Relaxed structures: Mo2Se3Te

In Mo2Se3Te, every Mo atom was replaced by Ti, W or Re. Each began in the structure of Mo2Se3Te, and the atoms and the lattice relaxed within its symmetry.

Ti2Se3Te (P3m1), held on the lattice of Mo2Se3Te, relaxed in PBE+D3(BJ) (GPAW):
{"group": "P3m1", "cell": {"a": 3.328, "c": 12.948}, "sites": [["Se", "1a", 0, 0, 0.1099], ["Se", "1c", "2/3", "1/3", 0.6289], ["Se", "1c", "2/3", "1/3", 0.8832], ["Te", "1a", 0, 0, 0.3895], ["Ti", "1a", 0, 0, 0.7562], ["Ti", "1c", "2/3", "1/3", 0.2323]]}
